Relaxed structures: W2MoS3Se3

Sheets with different numbers of (001) layers were taken from layered W2MoS3Se3, stacked as in the bulk. Indices refer to the conventional cell of the ordered crystal (Cm). Each sheet stands free in vacuum, and its atoms and in-plane lattice relaxed.

W2MoS3Se3 (Cm), relaxed in PBE+D3(BJ) (GPAW):
{"group": "Cm", "cell": {"a": 16.696, "b": 3.221, "c": 6.494, "beta": 107.23}, "sites": [["Mo", "2a", 0.0008, 0, 0.9954], ["S", "2a", 0.0249, 0.5, 0.7435], ["S", "2a", 0.0834, 0.5, 0.245], ["S", "2a", 0.3612, 0.5, 0.7488], ["Se", "2a", 0.1897, 0, 0.7202], ["Se", "2a", 0.252, 0, 0.2671], ["Se", "2a", 0.4219, 0.5, 0.2725], ["W", "2a", 0.1632, 0.5, 0.9937], ["W", "2a", 0.3342, 0, 0.9954]]}

A sheet of W2MoS3Se3 (Cm), 1 layer, relaxed in PBE+D3(BJ) (GPAW):
9
Lattice="8.5047 0.0004 0 -0.6102 3.163 0 0 0 16.4251" pbc="T T F"
Se 6.137 2.824 6.49
S 0.7 1.775 6.638
S 3.695 0.713 6.682
Mo 1.87 0.361 8.209
W 7.403 1.428 8.185
W 4.298 2.47 8.215
S 0.673 1.77 9.755
Se 3.684 0.711 9.935
Se 6.17 2.831 9.893

A sheet of W2MoS3Se3 (Cm), 2 layers, relaxed in PBE+D3(BJ) (GPAW):
18
Lattice="8.5022 0.0002 0 -0.6101 3.1625 0 0 0 22.6273" pbc="T T F"
Se 6.133 2.823 6.471
S 0.694 1.774 6.619
S 3.687 0.711 6.656
Mo 1.866 0.36 8.188
W 7.397 1.427 8.169
W 4.289 2.468 8.189
S 0.674 1.77 9.734
Se 3.681 0.71 9.908
Se 6.154 2.827 9.868
Se 0.145 0.028 12.717
S 5.589 1.078 12.905
S 2.59 2.14 12.866
Mo 3.764 0.726 14.432
W 0.793 1.793 14.414
W 6.194 2.835 14.436
S 2.571 2.136 15.98
Se 0.169 0.033 16.119
Se 5.58 1.076 16.154
